Computed properties of KNa5S6 (Amm2)

The starting structure is that of NaS (P-62m), with 1/6 of the Na replaced by K in one ordered arrangement.

VASP relaxed the cell in LDA, with PBE PAW potentials (Na_pv, S, K_sv), a 520 eV cutoff, Gaussian smearing of 0.02 eV. That geometry also served for the hybrid HSE06@PBE (GPAW). A copy was also relaxed with the machine-learned potential PET-MAD-S 1.6.

Computing times, on virtual CPUs of a shared server
Method | k-points | One run
LDA (VASP) | 5×4×4 | not given
LAK (VASP) | 5×4×4 | not given
HSE06@PBE (GPAW) | 3×2×2 | 87 s on 2 CPUs
PET-MAD-S 1.6 | n/a | under 1 s on 1 CPU
One run is the wall time to compute the 12-atom cell from scratch, at fixed geometry with those k-points, plus any analysis of its bands, orbitals and charges, which differs between methods.

The formation energy's elemental references include the S8 molecule.

{"space_group": "Amm2 (No. 38)", "abc_angstrom": [5.214, 13.174, 7.69], "angles": [90, 90, 90], "sites": [["Na", "4d", 0, 0.3441, 0.3422], ["Na", "4e", 0.5, 0.1753, 0.1792], ["Na", "2b", 0.5, 0, 0.6442], ["S", "4c", 0.2971, 0, 0.9826], ["S", "8f", 0.2059, 0.3252, 0.009], ["K", "2a", 0, 0, 0.3116]]}

K has 6 S at 2.96 to 2.97 Å; Na has 6 S at 2.79 to 2.96 Å.

Property | Method and value
Band gap (eV) | LDA gives 0.66, HSE06@PBE gives 1.85
Formation energy (eV/atom) | LDA gives −0.937, PET-MAD-S 1.6 gives −1.031
Volume per atom (Å³) | LDA gives 22.01, PET-MAD-S 1.6 gives 23.69
Bulk modulus (GPa) | PET-MAD-S 1.6 gives 26
Harmonic-mean electron mass (m_e) | LDA gives 0.337
Harmonic-mean hole mass (m_e) | LDA gives 1.03

In LDA the gap is indirect; the valence edge is mainly S p; the conduction edge is mainly S p and S s.

At 0 K, PET-MAD-S 1.6 finds no imaginary vibration in a supercell of 24 atoms.